Tetragonal HfTaO4 from first principles

HfTaO4 was derived from VO2 (P21/c) by replacing 50% of the V by Hf in an ordered pattern, then replacing V by Ta.

Method
r2SCAN: meta-GGA DFT (our DFT code), gave the structure
HSE06: hybrid DFT (our DFT code), relaxed for itself
PET-OMat-S: machine-learned potential, relaxed for itself

Computing times, on virtual CPUs of a shared AMD EPYC server
Method | k-points | One run
r2SCAN (our DFT code) | 7×7×7 | 90 s on 1 CPU
OFR2 (VASP) | 7×7×7 | not given
r2SCAN (our DFT code, second run) | 7×7×7 | 44 s on 1 CPU
HSE06 (our DFT code) | 7×7×7 | 73 s on 8 CPUs
PET-OMat-S | n/a | under 1 s on 1 CPU
One run is the wall time to compute the 12-atom cell from scratch, at fixed geometry with those k-points, plus any analysis of its bands, orbitals and charges, which differs between methods.

HSE06 tends to make a metal's bands too wide and its moments too large, so a GGA is often nearer to measurement. The density of states is a broadened average over interpolated bands, and can be 20% or more from the value at the Fermi level itself. A review of the runs doubts the band gap, density of states and highest phonon at Γ from HSE06 (our DFT code), as the run may have ended in a false, metastable or unconverged electronic or spin state.

Structure
{"space_group": "I41md (No. 109)", "abc_angstrom": [6.835, 6.835, 6.255], "angles": [90, 90, 90], "sites": [["O", "8b", 0.1972, 0, 0.7425], ["O", "8b", 0.2027, 0, 0.261], ["Hf", "4a", 0, 0, 0.9971], ["Ta", "4a", 0, 0, 0.4959]]}

Stability
At 0 K, r2SCAN finds it unstable, with imaginary vibration at the zone centre (down to 57i cm⁻¹).

Properties
Property | r2SCAN | HSE06 | PET-OMat-S
Formation energy (eV/atom) | −3.212 | −3.023 | n/a
Volume per atom (Å³) | 12.18 | 12.16 | 12.37
Bulk modulus (GPa) | n/a | 251 | 227
Density of states within 0.4 eV of E_F (states/eV per atom) | 0.48 | 0.34 | n/a
Highest phonon at Γ (cm⁻¹) | 687 | n/a | 657

It has no band gap in r2SCAN, and the states at the Fermi level are mainly Ta d. It has none in HSE06 either.